FeZnAsCl (Cm)

This crystal was modelled from MnZnAsCl (P3m1; itself made from MnS by substitution) by replacing Mn by Fe.

We optimised the atoms and lattice with plane-wave PBE+D3(BJ) in VASP, keeping the symmetry.

Computing times, on virtual CPUs of a shared server
Method | k-points | One run
PBE+D3(BJ) (VASP) | 8×6×8 | 5.2 min on 8 CPUs
One run is the wall time to compute the 8-atom cell from scratch, at fixed geometry with those k-points, plus any analysis of its bands, orbitals and charges, which differs between methods.

The relaxed crystal lies within 0.1 Å of the higher symmetry P3m1. In a test of crystals so near a higher symmetry, about one in twenty had stopped over 1 meV per atom short of its minimum. The density of states is a broadened average over interpolated bands, and can be 20% or more from the value at the Fermi level itself. The orbitals' densities at the program's own Fermi level add up to more than the PBE+D3(BJ) density of states. Two such values in three are over 10% too low, and some by half. In a related crystal, the density of states within 0.4 eV of E_F still moved on a denser k-mesh. Bulk FeZnAsCl was computed with one antiparallel order, which can lower its symmetry. At its relaxed geometry under PBE+D3(BJ), the parallel order ends within 15 meV per magnetic atom, so the true order is left open.

The crystal is monoclinic (Cm). Its primitive cell in JSON:
{"lattice_angstrom": [[4.0374, 0.0, 0.0], [0.0, 6.9049, -0.0011], [2.0187, 3.4522, 6.3893]], "species": ["Cl", "Cl", "Fe", "Fe", "Zn", "Zn", "As", "As"], "fractional": [[0.9451, 0.9479, 0.1098], [0.4451, 0.448, 0.1098], [0.007, 0.6782, 0.986], [0.5069, 0.1781, 0.9861], [0.7311, 0.7288, 0.5379], [0.231, 0.2288, 0.5379], [0.1919, 0.8535, 0.6162], [0.6918, 0.3534, 0.6164]]}

Formation energy (eV/atom): PBE+D3(BJ) gives −0.032
Volume per atom (Å³): PBE+D3(BJ) gives 22.27
Density of states within 0.4 eV of E_F (states/eV per atom): PBE+D3(BJ) gives 0.72

It has no band gap in PBE+D3(BJ), and the states at the Fermi level are mainly Fe d. Local-orbital LDA in the program CP2K has no result, as it relaxes the parent to another structure.